Computed properties of MgZn2SbS4 (I-42m)

This crystal was modelled from MgCu2SbS4 (I-42m) by replacing Cu by Zn.

We optimised the atoms and lattice with plane-wave r2SCAN in our DFT code, keeping the symmetry. We then ran r2SCAN+SOC (our DFT code) on the result. For comparison we relaxed it with the hybrid HSE06 (our DFT code) and PBEsol (our DFT code).

Computing times, on virtual CPUs of a shared AMD EPYC server
Method | k-points | One run
r2SCAN (our DFT code) | 9×9×9 | 1.7 min on 1 CPU
r2SCAN (VASP) | 9×9×9 | not given
PBEsol (our DFT code) | 9×9×9 | 61 s on 1 CPU
r2SCAN+SOC (our DFT code) | 9×9×9 | 1.9 min on 2 CPUs
HSE06 (our DFT code) | 7×7×7 | 76 s on 8 CPUs
One run is the wall time to compute the 8-atom cell from scratch, at fixed geometry with those k-points, plus any analysis of its bands, orbitals and charges, which differs between methods.

A machine-learned potential finds that this structure, once disturbed, distorts and gains at least 49 meV per atom. The formation energy's elemental references include the S8 molecule. HSE06 tends to make a metal's bands too wide and its moments too large, so a GGA is often nearer to measurement. The density of states is a broadened average over interpolated bands, and can be 20% or more from the value at the Fermi level itself.

Formation energy (eV/atom): r2SCAN gives −0.659, HSE06 gives −0.592, PBEsol gives −0.548
Volume per atom (Å³): r2SCAN gives 23.10, HSE06 gives 23.30, PBEsol gives 22.64
Density of states at E_F (states/eV per atom): r2SCAN gives 0.74, HSE06 gives 0.67, PBEsol gives 0.70, r2SCAN+SOC gives 0.65
Highest phonon at Γ (cm⁻¹): PBEsol gives 330

It has no band gap in r2SCAN, and the states at the Fermi level are mainly Sb p and S p. It has none in HSE06 either.

At 0 K, PBEsol finds it unstable, with imaginary vibration at the zone centre (down to 182i cm⁻¹).

The crystal is tetragonal (I-42m). Its primitive cell in POSCAR format:
MgZn2SbS4
1.0
-2.7618 2.7618 6.0581
2.7618 -2.7618 6.0581
2.7618 2.7618 -6.0581
Mg S Zn Sb
1 4 2 1
Direct
0 0 0
0.9141 0.371 0
0.629 0.629 0.5431
0.371 0.9141 0
0.0859 0.0859 0.4569
0.25 0.75 0.5
0.75 0.25 0.5
0.5 0.5 0